Relaxed structures: Ca3LaNP2

In Ca3LaNP2, every La atom was replaced by Sc, Y or Lu. Each began in the structure of Ca3LaNP2, and the atoms and the lattice relaxed within its symmetry.

Ca3LaNP2 (Immm), unstable to distortion according to a learned potential, relaxed in PBEsol (VASP):
{"group": "Immm", "cell": {"a": 4.62, "b": 4.767, "c": 14.829}, "sites": [["Ca", "2a", 0, 0, 0], ["Ca", "4j", 0, 0.5, 0.3266], ["La", "2c", 0, 0, 0.5], ["N", "2b", 0, 0.5, 0.5], ["P", "4j", 0, 0.5, 0.1361]]}

Ca3ScNP2 (Immm), relaxed in PBEsol (VASP):
{"group": "Immm", "cell": {"a": 4.302, "b": 4.469, "c": 14.689}, "sites": [["Ca", "2a", 0, 0, 0], ["Ca", "4j", 0, 0.5, 0.1701], ["N", "2d", 0, 0.5, 0], ["P", "4j", 0, 0.5, 0.3673], ["Sc", "2c", 0, 0, 0.5]]}

Ca3YNP2 (Immm), held on the lattice of Ca3LaNP2, relaxed in r2SCAN (VASP):
{"group": "Immm", "cell": {"a": 4.667, "b": 4.796, "c": 15.011}, "sites": [["Ca", "2a", 0, 0, 0], ["Ca", "4j", 0, 0.5, 0.3294], ["N", "2b", 0, 0.5, 0.5], ["P", "4j", 0, 0.5, 0.1328], ["Y", "2c", 0, 0, 0.5]]}

Ca3YNP2 (Immm), held on the lattice of Ca3LaNP2, relaxed in PBEsol (VASP):
{"group": "Immm", "cell": {"a": 4.62, "b": 4.767, "c": 14.829}, "sites": [["Ca", "2a", 0, 0, 0], ["Ca", "4j", 0, 0.5, 0.3295], ["N", "2b", 0, 0.5, 0.5], ["P", "4j", 0, 0.5, 0.1323], ["Y", "2c", 0, 0, 0.5]]}
